MnPtSe2S2 (P21/m)

MnPtSe2S2 was derived from MnPtSe4 (C2/m) by making a 2 + 2 superlattice of Se and S (100) planes ({0001} on the underlying hexagonal axes).

Method
We optimised the atoms and lattice with plane-wave r2SCAN+rVV10 in VASP, keeping the symmetry. For comparison we relaxed it with rev-vdW-DF2 (VASP).

Computing times, on virtual CPUs of a shared Intel Xeon server
Method | k-points | One run
r2SCAN+rVV10 (VASP) | 7×4×2 | not given
rev-vdW-DF2 (VASP) | 7×4×2 | not given
HSE06 (VASP) | 4×2×1 | not given
PBEsol+DMFT (w2dynamics) | 10×6×4 | 15 min on 8 CPUs
One run is the wall time to compute the 12-atom cell from scratch, at fixed geometry with those k-points, plus any analysis of its bands, orbitals and charges, which differs between methods. DMFT's k-points and times are for primitive cells, which can have fewer atoms, and one run covers its bands and all the iterations of its loop.

The formation energy's elemental references include antiferromagnetic fcc Mn and the S8 molecule. Optical values are for the mean permittivity over polarisations, from direct transitions, broadened by 0.1 eV or more, and lack excitons, local fields and phonons. They have a k-mesh of their own (10×6×4), which can leave them a few per cent off. Free electrons have Gaussian fillings of 0.2 eV here, and an assumed damping of 0.1 eV. In tests on known metals, the reflectance of orange or red light was typically 5 points off, but up to 30 in coloured ones such as copper and gold. Where d or f shells are partly filled, semilocal DFT can put their empty levels several eV too low, or make an insulator a metal, and the spectrum is then far off. In tests on known crystals, the index and extinction at 193 nm were typically 0.1 off, and at times 0.6. The spins were started parallel, and another order may lie lower.

Structure
{"space_group": "P21/m (No. 11)", "abc_angstrom": [6.125, 3.558, 11.067], "angles": [90, 90.39, 90], "sites": [["Mn", "2e", 0.2512, 0.25, 0.2308], ["S", "2e", 0.5827, 0.25, 0.1225], ["Se", "2e", 0.0777, 0.75, 0.6387], ["S", "2e", 0.0859, 0.75, 0.1214], ["Se", "2e", 0.5859, 0.25, 0.639], ["Pt", "2e", 0.249, 0.25, 0.7644]]}

Mn has 3 S at 2.37 and 3 Se at 2.49 Å; Pt has 3 S at 2.40 to 2.42 and 3 Se at 2.49 to 2.50 Å.

Properties
Property | r2SCAN+rVV10 | rev-vdW-DF2
Formation energy (eV/atom) | −0.586 | −0.456
Spin moment per atom (μB) | 0.50 | 0.46
Volume per atom (Å³) | 20.10 | 19.25
Reflectance at 589 nm (%) | 43.6 | 50.3
Refractive index at 589 nm | 3.63 | 3.66
Extinction coefficient at 193 nm | 1.19 | 1.37

It has no band gap in r2SCAN+rVV10. Dynamical mean-field theory (PBEsol+DMFT in w2dynamics; U = 6 eV and J = 0.76 eV on Mn d; a static U of 3 eV on S p and 3 eV on Se p) describes the paramagnet at 600 K. Such results depend on U and J, and a gap is typically 0.6 eV off. The paramagnet is an insulator, whose states are 9% Mn d just below the gap and 36% just above. It has a gap of about 0.2 eV and unscreened d moments of up to 3.3 μB.